Relaxed structures: Ba2OHI

Films of Ba2OHI with (100) faces were cut to different thicknesses. Each has the bulk's composition, and bare surfaces. Indices refer to the conventional cell of the ordered crystal (C2/m). The in-plane lattice was held at the bulk's, and all atoms relaxed.

Ba2OHI (C2/m), relaxed in PBEsol:
{"group": "C2/m", "cell": {"a": 14.05, "b": 4.295, "c": 10.501, "beta": 120.01}, "sites": [["Ba", "4i", 0.041, 0, 0.3078], ["Ba", "4i", 0.1504, 0.5, 0.0583], ["H", "4i", 0.1501, 0, 0.9273], ["I", "4i", 0.1682, 0.5, 0.64], ["O", "4i", 0.0345, 0.5, 0.1779]]}

Ba2OHI (C2/m), relaxed in r2SCAN+D3(BJ)-ATM:
{"group": "C2/m", "cell": {"a": 14.178, "b": 4.344, "c": 10.614, "beta": 119.84}, "sites": [["Ba", "4i", 0.0398, 0, 0.306], ["Ba", "4i", 0.1502, 0.5, 0.0586], ["H", "4i", 0.151, 0, 0.9292], ["I", "4i", 0.17, 0.5, 0.6377], ["O", "4i", 0.034, 0.5, 0.1776]]}

The (100) surface of Ba2OHI (C2/m), 6.1 Å film, relaxed in HSE06:
10
Lattice="10.7473 0 0 0 4.3495 0 0 0 17.0936" pbc="T T F"
H 2.526 2.175 6.243
I 8.571 0 6.546
Ba 3.698 0 6.704
Ba 0.486 2.175 8.084
O 1.965 0 8.428
O 5.227 0 8.665
Ba 6.705 2.175 9.01
Ba 3.494 0 10.39
I 9.368 0 10.547
H 4.666 2.175 10.851

The (100) surface of Ba2OHI (C2/m), 6.1 Å film, relaxed in PBEsol:
10
Lattice="10.5013 0 0 0 4.2954 0 0 0 17.0936" pbc="T T F"
H 2.631 2.148 6.222
I 8.122 0 6.632
Ba 3.821 0 6.72
Ba 0.494 2.148 7.893
O 1.926 0 8.255
O 5.101 0 8.838
Ba 6.533 2.148 9.201
Ba 3.207 0 10.374
I 9.406 0 10.462
H 4.396 2.148 10.871

The (100) surface of Ba2OHI (C2/m), 6.1 Å film, relaxed in r2SCAN:
10
Lattice="10.6982 0 0 0 4.3612 0 0 0 17.0936" pbc="T T F"
H 2.685 2.181 6.174
I 8.299 0 6.583
Ba 3.871 0 6.701
Ba 0.52 2.181 7.898
O 1.962 0 8.268
O 5.197 0 8.826
Ba 6.639 2.181 9.195
Ba 3.288 0 10.393
I 9.558 0 10.511
H 4.474 2.181 10.919

The (100) surface of Ba2OHI (C2/m), 6.1 Å film, relaxed in r2SCAN+D3(BJ)-ATM:
10
Lattice="10.6149 0 0 0 4.344 0 0 0 17.0936" pbc="T T F"
H 2.733 2.172 6.148
I 8.157 0 6.602
Ba 3.921 0 6.707
Ba 0.53 2.172 7.822
O 1.95 0 8.206
O 5.153 0 8.887
Ba 6.573 2.172 9.272
Ba 3.183 0 10.387
I 9.561 0 10.492
H 4.37 2.172 10.946

The (100) surface of Ba2OHI (C2/m), 12.2 Å film, relaxed in HSE06:
20
Lattice="10.7473 0 0 0 4.3495 0 0 0 23.1768" pbc="T T F"
H 2.129 2.175 6.496
Ba 3.277 0 6.617
I 9.247 0 6.648
O 5.322 0 8.012
Ba 6.748 2.175 8.175
O 2.059 0 8.719
Ba 0.661 2.175 8.732
Ba 4.038 0 10.292
H 5.446 2.175 10.416
I 8.775 0 10.776
I 2.013 2.175 12.401
H 5.341 0 12.76
Ba 6.75 2.175 12.885
Ba 10.127 0 14.445
O 8.728 2.175 14.458
Ba 4.04 0 15.002
O 5.466 2.175 15.164
I 1.54 2.175 16.528
Ba 7.511 2.175 16.56
H 8.659 0 16.681

The (100) surface of Ba2OHI (C2/m), 12.2 Å film, relaxed in PBEsol:
20
Lattice="10.5013 0 0 0 4.2954 0 0 0 23.1768" pbc="T T F"
Ba 3.103 0 6.687
I 9.111 0 6.723
H 1.955 2.148 6.67
O 5.184 0 8.02
Ba 6.61 2.148 8.164
O 1.979 0 8.821
Ba 0.58 2.148 8.883
Ba 3.977 0 10.316
H 5.366 2.148 10.401
I 8.519 0 10.753
I 2.022 2.148 12.424
H 5.175 0 12.776
Ba 6.564 2.148 12.861
Ba 9.96 0 14.294
O 8.562 2.148 14.356
Ba 3.93 0 15.013
O 5.357 2.148 15.156
H 8.586 0 16.507
I 1.43 2.148 16.454
Ba 7.438 2.148 16.49

The (100) surface of Ba2OHI (C2/m), 12.2 Å film, relaxed in r2SCAN:
20
Lattice="10.6982 0 0 0 4.3612 0 0 0 23.1768" pbc="T T F"
H 2.068 2.181 6.544
Ba 3.213 0 6.618
I 9.248 0 6.633
O 5.296 0 7.993
Ba 6.729 2.181 8.144
O 2.033 0 8.755
Ba 0.626 2.181 8.789
Ba 4.036 0 10.294
H 5.441 2.181 10.398
I 8.729 0 10.766
I 2.01 2.181 12.411
H 5.297 0 12.779
Ba 6.703 2.181 12.882
Ba 10.112 0 14.388
O 8.706 2.181 14.422
Ba 4.01 0 15.032
O 5.442 2.181 15.184
I 1.491 2.181 16.543
H 8.671 0 16.633
Ba 7.526 2.181 16.559

The (100) surface of Ba2OHI (C2/m), 12.2 Å film, relaxed in r2SCAN+D3(BJ)-ATM:
20
Lattice="10.6149 0 0 0 4.344 0 0 0 23.1768" pbc="T T F"
Ba 3.166 0 6.632
I 9.195 0 6.637
H 2.021 2.172 6.575
O 5.257 0 7.994
Ba 6.686 2.172 8.143
O 2.009 0 8.782
Ba 0.604 2.172 8.825
Ba 4.013 0 10.301
H 5.412 2.172 10.396
I 8.66 0 10.763
I 1.995 2.172 12.414
H 5.243 0 12.78
Ba 6.642 2.172 12.876
Ba 10.05 0 14.352
O 8.646 2.172 14.395
Ba 3.968 0 15.034
O 5.398 2.172 15.183
I 1.459 2.172 16.539
Ba 7.489 2.172 16.545
H 8.633 0 16.602

The (100) surface of Ba2OHI (C2/m), 18.2 Å film, relaxed in HSE06:
30
Lattice="10.7473 0 0 0 4.3495 0 0 0 29.2599" pbc="T T F"
H 2.101 2.175 6.461
Ba 3.245 0 6.584
I 9.231 0 6.555
O 5.294 0 7.962
Ba 6.72 2.175 8.099
O 2.03 0 8.695
Ba 0.625 2.175 8.675
Ba 4.02 0 10.263
H 5.418 2.175 10.334
I 8.785 0 10.635
I 2.059 2.175 12.491
H 5.36 0 12.707
Ba 6.766 2.175 12.783
Ba 10.157 0 14.168
O 8.835 2.175 14.245
O 5.548 2.175 15.015
Ba 4.227 0 15.092
Ba 7.617 2.175 16.477
H 9.024 0 16.553
I 1.577 2.175 16.768
I 5.598 0 18.625
H 8.966 2.175 18.926
Ba 10.364 0 18.997
O 1.606 0 20.565
Ba 3.011 2.175 20.585
Ba 7.664 2.175 21.161
O 9.089 0 21.298
Ba 0.392 0 22.676
I 5.153 0 22.705
H 1.535 2.175 22.799

The (100) surface of Ba2OHI (C2/m), 18.2 Å film, relaxed in PBEsol:
30
Lattice="10.5013 0 0 0 4.2954 0 0 0 29.2599" pbc="T T F"
Ba 3.094 0 6.697
I 9.108 0 6.689
H 1.949 2.148 6.675
O 5.173 0 8.024
Ba 6.599 2.148 8.145
O 1.966 0 8.835
Ba 0.564 2.148 8.871
Ba 3.969 0 10.331
H 5.348 2.148 10.371
I 8.533 0 10.684
I 2.065 2.148 12.539
H 5.203 0 12.77
Ba 6.592 2.148 12.805
Ba 9.979 0 14.149
O 8.659 2.148 14.229
O 5.395 2.148 15.031
Ba 4.076 0 15.111
H 8.851 0 16.49
Ba 7.463 2.148 16.455
I 1.488 2.148 16.721
I 5.522 0 18.576
Ba 10.085 0 18.929
H 8.707 2.148 18.889
O 1.587 0 20.424
Ba 2.989 2.148 20.389
Ba 7.455 2.148 21.115
O 8.881 0 21.236
Ba 0.46 0 22.563
I 4.946 0 22.571
H 1.604 2.148 22.585

The (100) surface of Ba2OHI (C2/m), 18.2 Å film, relaxed in r2SCAN:
30
Lattice="10.6982 0 0 0 4.3612 0 0 0 29.2599" pbc="T T F"
I 9.242 0 6.549
H 2.045 2.181 6.51
Ba 3.185 0 6.583
O 5.276 0 7.939
Ba 6.708 2.181 8.067
O 2.012 0 8.731
Ba 0.603 2.181 8.739
Ba 4.028 0 10.262
H 5.423 2.181 10.316
I 8.738 0 10.64
I 2.061 2.181 12.484
H 5.327 0 12.72
Ba 6.731 2.181 12.78
Ba 10.139 0 14.163
O 8.811 2.181 14.237
O 5.507 2.181 15.023
Ba 4.179 0 15.097
H 8.991 0 16.54
Ba 7.587 2.181 16.48
I 1.559 2.181 16.776
I 5.579 0 18.62
H 8.895 2.181 18.943
Ba 10.29 0 18.998
O 1.607 0 20.529
Ba 3.017 2.181 20.521
Ba 7.61 2.181 21.193
O 9.042 0 21.321
Ba 0.434 0 22.677
I 5.076 0 22.711
H 1.575 2.181 22.75

The (100) surface of Ba2OHI (C2/m), 18.2 Å film, relaxed in r2SCAN+D3(BJ)-ATM:
30
Lattice="10.6149 0 0 0 4.344 0 0 0 29.2599" pbc="T T F"
Ba 3.145 0 6.612
I 9.201 0 6.575
H 2.005 2.172 6.559
O 5.244 0 7.953
Ba 6.674 2.172 8.08
O 1.998 0 8.774
Ba 0.592 2.172 8.796
Ba 4.015 0 10.282
H 5.404 2.172 10.329
I 8.674 0 10.659
I 2.054 2.172 12.494
H 5.28 0 12.734
Ba 6.676 2.172 12.787
Ba 10.08 0 14.163
O 8.753 2.172 14.233
O 5.453 2.172 15.027
Ba 4.127 0 15.097
H 8.927 0 16.526
Ba 7.53 2.172 16.473
I 1.537 2.172 16.766
I 5.533 0 18.601
H 8.803 2.172 18.931
Ba 10.192 0 18.978
O 1.594 0 20.486
Ba 3 2.172 20.464
Ba 7.532 2.172 21.18
O 8.963 0 21.307
Ba 0.446 0 22.647
I 5.006 0 22.685
H 1.586 2.172 22.701
